Relaxed structures: V3Pd2

One point defect at a time was put into V3Pd2: V vacancy (8-fold site); V vacancy (13-fold site); Pd vacancy. The perfect cell has 25 atoms. Its lattice was held, and the atoms relaxed.

A neutral V vacancy (8-fold site) in V3Pd2 (I4/mmm), 25-atom cell, relaxed in r2SCAN:
{"group": "I4/m", "cell": {"a": 6.639, "c": 15.762}, "sites": [["Pd", "4e", 0, 0, 0.1866], ["Pd", "16i", 0.098, 0.6976, 0.3131], ["V", "4e", 0, 0, 0.408], ["V", "8h", 0.0989, 0.6998, 0.5], ["V", "16i", 0.0986, 0.7047, 0.0876]]}

A neutral V vacancy (8-fold site) in V3Pd2 (I4/mmm), 25-atom cell, relaxed in PBEsol:
{"group": "I4/m", "cell": {"a": 6.594, "c": 15.634}, "sites": [["Pd", "4e", 0, 0, 0.1881], ["Pd", "16i", 0.0982, 0.6974, 0.3127], ["V", "4e", 0, 0, 0.4084], ["V", "8h", 0.0987, 0.6994, 0.5], ["V", "16i", 0.0988, 0.7053, 0.0877]]}

A neutral V vacancy (13-fold site) in V3Pd2 (I4/mmm), 25-atom cell, relaxed in r2SCAN:
{"group": "I4", "cell": {"a": 6.639, "c": 15.762}, "sites": [["Pd", "2a", 0, 0, 0.615], ["Pd", "2a", 0, 0, 0.99], ["Pd", "8c", 0.097, 0.7187, 0.4844], ["Pd", "8c", 0.0983, 0.6934, 0.1097], ["V", "2a", 0, 0, 0.2013], ["V", "2a", 0, 0, 0.802], ["V", "8c", 0.0929, 0.6985, 0.8932], ["V", "8c", 0.0995, 0.7018, 0.3019], ["V", "8c", 0.1072, 0.6984, 0.711]]}

A neutral V vacancy (13-fold site) in V3Pd2 (I4/mmm), 25-atom cell, relaxed in PBEsol:
{"group": "I4", "cell": {"a": 6.594, "c": 15.634}, "sites": [["Pd", "2a", 0, 0, 0.6145], ["Pd", "2a", 0, 0, 0.9904], ["Pd", "8c", 0.0971, 0.719, 0.4849], ["Pd", "8c", 0.0979, 0.6932, 0.109], ["V", "2a", 0, 0, 0.2013], ["V", "2a", 0, 0, 0.8018], ["V", "8c", 0.0924, 0.6986, 0.8929], ["V", "8c", 0.0993, 0.7024, 0.3022], ["V", "8c", 0.1067, 0.6984, 0.7112]]}

A neutral Pd vacancy in V3Pd2 (I4/mmm), 25-atom cell, relaxed in r2SCAN:
{"group": "I4", "cell": {"a": 6.639, "c": 15.762}, "sites": [["Pd", "2a", 0, 0, 0.988], ["Pd", "8c", 0.0972, 0.6991, 0.1125], ["Pd", "8c", 0.1, 0.704, 0.4906], ["V", "2a", 0, 0, 0.2091], ["V", "2a", 0, 0, 0.3901], ["V", "2a", 0, 0, 0.7997], ["V", "8c", 0.0974, 0.6976, 0.8918], ["V", "8c", 0.0977, 0.7082, 0.7065], ["V", "8c", 0.0996, 0.6991, 0.299]]}

A neutral Pd vacancy in V3Pd2 (I4/mmm), 25-atom cell, relaxed in PBEsol:
{"group": "I4", "cell": {"a": 6.594, "c": 15.634}, "sites": [["Pd", "2a", 0, 0, 0.9885], ["Pd", "8c", 0.0954, 0.6994, 0.112], ["Pd", "8c", 0.0997, 0.7052, 0.4914], ["V", "2a", 0, 0, 0.2095], ["V", "2a", 0, 0, 0.3897], ["V", "2a", 0, 0, 0.8001], ["V", "8c", 0.0974, 0.6975, 0.8916], ["V", "8c", 0.0977, 0.7093, 0.7064], ["V", "8c", 0.0992, 0.6991, 0.2988]]}
